Cubic NbMn4Mg from first principles

NbMn4Mg was modelled from NbMn4In (F-43m) by replacing In by Mg.

Method
We optimised the atoms and lattice with plane-wave r2SCAN in our DFT code, keeping the symmetry. For comparison we relaxed it with the hybrid HSE06 (our DFT code), PBEsol (our DFT code) and the machine-learned potential MACE-MPA-0.

Computing times, on virtual CPUs of a shared AMD EPYC server
Method | k-points | One run
r2SCAN (our DFT code) | 10×10×10 | 1.7 min on 1 CPU
PBEsol (our DFT code) | 10×10×10 | 48 s on 1 CPU
rSCAN (VASP) | 10×10×10 | not given
MS-B86bl (VASP) | 10×10×10 | not given
HSE06 (our DFT code) | 8×8×8 | 66 s on 12 CPUs
MACE-MPA-0 | n/a | under 1 s on 1 CPU
PBEsol+DMFT (w2dynamics) | 14×14×14 | not given
One run is the wall time to compute the 6-atom cell from scratch, at fixed geometry with those k-points, plus any analysis of its bands, orbitals and charges, which differs between methods. DMFT's k-points and times are for primitive cells, which can have fewer atoms, and one run covers its bands and all the iterations of its loop.

r2SCAN tends to overstate a metal's moments. The formation energy's elemental references include antiferromagnetic fcc Mn. HSE06 tends to make a metal's bands too wide and its moments too large, so a GGA is often nearer to measurement. The density of states is a broadened average over interpolated bands, and can be 20% or more from the value at the Fermi level itself. The spins were started parallel, and another order may lie lower.

Structure
Cubic, F-43m (No. 216), with a = 7.393 Å
Mn 16e (0.127, 0.127, 0.627)
Nb 4a (0, 0, 0)
Mg 4c (1/4, 1/4, 1/4)

Properties
Property | r2SCAN | HSE06 | PBEsol | MACE-MPA-0
Formation energy (eV/atom) | 0.129 | 0.198 | −0.039 | −0.044
Spin moment per atom (μB) | 2.12 | 2.18 | 0.25 | n/a
Volume per atom (Å³) | 16.84 | 18.17 | 12.61 | 13.30
Bulk modulus (GPa) | n/a | n/a | 212 | 146
Density of states at E_F (states/eV per atom) | 0.60 | 0.32 | 1.29 | n/a
Shear modulus (GPa) | n/a | n/a | 67 | 58
Debye temperature from elasticity (K) | n/a | n/a | 433 | 406
Highest phonon at Γ (cm⁻¹) | 389 | 375 | 365 | 245

It has no band gap in r2SCAN, and the states at the Fermi level are mainly Mn d and Nb d. It has none in HSE06 either. Local-orbital LDA in the program GPAW disagrees on the density of states at E_F, giving 1.72 states/eV per atom. Dynamical mean-field theory (PBEsol+DMFT in w2dynamics; U = 6 eV and J = 0.76 eV on Mn d; U = 3 eV and J = 0.48 eV on Nb d) describes the paramagnet at 600 K. Such results depend on U and J. The paramagnet is a bad metal, in which d electrons of Mn scatter too strongly to form quasiparticles, so it has no mass enhancement. It has unscreened d moments of up to 3.0 μB.

Stability
At 0 K, r2SCAN finds it unstable, with imaginary vibration at the zone centre (down to 60i cm⁻¹), though PBEsol finds no imaginary vibration at the zone centre. In r2SCAN it is unstable against its elements.